Relaxed structures: AgCuBr2

A uniaxial stress strained AgCuBr2 along [0001]. Positive strain is tensile. Indices refer to the conventional cell of the ordered crystal (R3m). The atoms and the rest of the lattice relaxed, so that the only stress is the imposed one.

AgCuBr2 (R3m), +0.75% uniaxial strain along [0001], relaxed in PBE (VASP):
{"group": "R3m", "cell": {"a": 4.164, "c": 21.589}, "sites": [["Ag", "3a", 0, 0, 0.6187], ["Br", "3a", 0, 0, 0.0115], ["Br", "3a", 0, 0, 0.4943], ["Cu", "3a", 0, 0, 0.1255]]}

AgCuBr2 (R3m), +1.5% uniaxial strain along [0001], relaxed in PBE (VASP):
{"group": "R3m", "cell": {"a": 4.15, "c": 21.749}, "sites": [["Ag", "3a", 0, 0, 0.3817], ["Br", "3a", 0, 0, 0.5052], ["Br", "3a", 0, 0, 0.9882], ["Cu", "3a", 0, 0, 0.8749]]}

AgCuBr2 (R3m), +2.25% uniaxial strain along [0001], relaxed in PBE (VASP):
{"group": "R3m", "cell": {"a": 4.137, "c": 21.91}, "sites": [["Ag", "3a", 0, 0, 0.618], ["Br", "3a", 0, 0, 0.0123], ["Br", "3a", 0, 0, 0.4952], ["Cu", "3a", 0, 0, 0.1246]]}

AgCuBr2 (R3m), +2.25% uniaxial strain along [0001], other dimensions held, relaxed in PBE (VASP):
{"group": "R3m", "cell": {"a": 4.177, "c": 21.91}, "sites": [["Ag", "3a", 0, 0, 0.3814], ["Br", "3a", 0, 0, 0.5052], ["Br", "3a", 0, 0, 0.9882], ["Cu", "3a", 0, 0, 0.8753]]}
